Relaxed structures: Co3Pd2Ni3

The amount of Ag in Co3Pd2Ni3 was varied, by putting it in place of one Ni atom (site 3 of 3) in cells of 32 and 16 atoms. In each cell the atoms and the lattice relaxed.

Ag substituting for Ni (site 3 of 3) in Co3Pd2Ni3 (P3m1), 8.33% Ag, spin-polarized, relaxed in PBEsol:
{"group": "P3m1", "cell": {"a": 5.159, "c": 16.461}, "sites": [["Ag", "1a", 0, 0, 0.9344], ["Co", "1b", "1/3", "2/3", 0.0533], ["Co", "1b", "1/3", "2/3", 0.3177], ["Co", "1b", "1/3", "2/3", 0.8144], ["Co", "3d", 0.3319, 0.166, 0.3177], ["Co", "3d", 0.345, 0.1725, 0.8105], ["Co", "3d", 0.3476, 0.1738, 0.0575], ["Ni", "1a", 0, 0, 0.4325], ["Ni", "1a", 0, 0, 0.6974], ["Ni", "3d", 0.0031, 0.5015, 0.6961], ["Ni", "3d", 0.5002, 0.0004, 0.9344], ["Ni", "3d", 0.5003, 0.0005, 0.4323], ["Pd", "1a", 0, 0, 0.1852], ["Pd", "1b", "1/3", "2/3", 0.5641], ["Pd", "3d", 0.0007, 0.5003, 0.1873], ["Pd", "3d", 0.3333, 0.1667, 0.5645]]}

Ag substituting for Ni (site 3 of 3) in Co3Pd2Ni3 (P3m1), 16.7% Ag, spin-polarized, relaxed in PBEsol:
16
Lattice="2.5938 0 0 -1.2969 2.2463 0 0 0 33.1326" pbc="T T T"
Co 1.297 0.749 0.828
Pd 0 0 2.969
Co 1.297 0.749 5.114
Ni 0 0 6.992
Pd 1.297 0.749 9.155
Ni 0 0 11.319
Co 1.297 0.749 13.181
Ag 0 0 15.48
Co 1.297 0.749 17.764
Pd 0 0 19.878
Co 1.297 0.749 22.02
Ni 0 0 23.903
Pd 1.297 0.749 26.065
Ni 0 0 28.228
Co 1.297 0.749 30.118
Ni 0 0 32.046
